Cubic LaAu4Zn from first principles

LaAu4Zn was built from LaPt4Zn (F-43m) by replacing Pt by Au.

Structure relaxed by r2SCAN in a DFT program. Relaxed separately: PBEsol.

Computing times, on virtual CPUs of a shared AMD EPYC server
Method | k-points | One run
r2SCAN | 9×9×9 | 55 s on 1 CPU
PBEsol | 9×9×9 | 29 s on 1 CPU
r2SCAN+D3(BJ) | 9×9×9 | 78 s on 1 CPU
HSE06 | 7×7×7 | 70 s on 6 CPUs
HISS | 7×7×7 | 55 s on 6 CPUs
One run is the wall time to compute the 6-atom cell from scratch, at fixed geometry with those k-points, plus any analysis of its bands, orbitals and charges, which differs between methods.

A machine-learned potential finds that this structure, once disturbed, distorts and gains at least 19 meV per atom. The plasma energy is the unscreened one, from the bands' slopes on the Fermi surface, which was sampled on a fine grid of its own, and not on the k-mesh. It is not the plasmon's energy, which is shifted by transitions between bands. Among metals that have been measured, Drude fits to optical data mostly come within 10% of such values for simple and noble metals. They are up to about 40% lower for transition metals and their compounds, and lower still for strongly correlated ones. Spin-orbit coupling can matter with Au: in tests on metals with 5d elements, it lowered the plasma energy by 5% typically and 17% at most. The product ρλ of resistivity and mean free path follows from the Fermi surface alone, which was sampled on a fine grid of its own, and not on the k-mesh. It assumes one mean free path λ for all electrons, and gives neither ρ nor λ by itself. The smaller it is, the less resistivity a thin film's or wire's surfaces add. As a guide to real films it is rough: among metals that have been measured, fits to resistivity against thickness match it for some, and are larger for most, at times tenfold. Spin-orbit coupling can matter with Au: in tests on W and Pt, it raised ρλ by 10 to 25%.

Property | Method and value
Formation energy (eV/atom) | r2SCAN gives −0.432, PBEsol gives −0.409
Volume per atom (Å³) | r2SCAN gives 20.51, PBEsol gives 19.87
Drude plasma energy (mean over directions), in eV | r2SCAN gives 4.02, PBEsol gives 3.43
Resistivity times mean free path, ρλ (mean over directions), in 10⁻¹⁶ Ω m² | r2SCAN gives 14.4, PBEsol gives 15.6

It has no band gap in r2SCAN. It has none in HSE06 or HISS either.

At 0 K, r2SCAN finds a vibration that is very soft or unstable, though PBEsol finds no imaginary vibration at the zone centre.

Cubic, F-43m (No. 216), with a = 7.896 Å
Zn 4c (1/4, 1/4, 1/4)
La 4a (0, 0, 0)
Au 16e (0.124, 0.124, 0.624)